Relaxed structures: AlN

In AlN, every Al atom was replaced by B, Ga or In. Each began in the structure of AlN, and the atoms and the lattice relaxed within its symmetry.

BN (P63mc), relaxed in AM05 (VASP):
{"group": "P6_3mc", "cell": {"a": 2.541, "c": 4.202}, "sites": [["B", "2b", "1/3", "2/3", 0.0028], ["N", "2b", "1/3", "2/3", 0.3772]]}

GaN (P63mc), held on the lattice of AlN, relaxed in AM05 (VASP):
{"group": "P6_3mc", "cell": {"a": 3.114, "c": 4.981}, "sites": [["Ga", "2b", "1/3", "2/3", 0.9998], ["N", "2b", "1/3", "2/3", 0.3802]]}
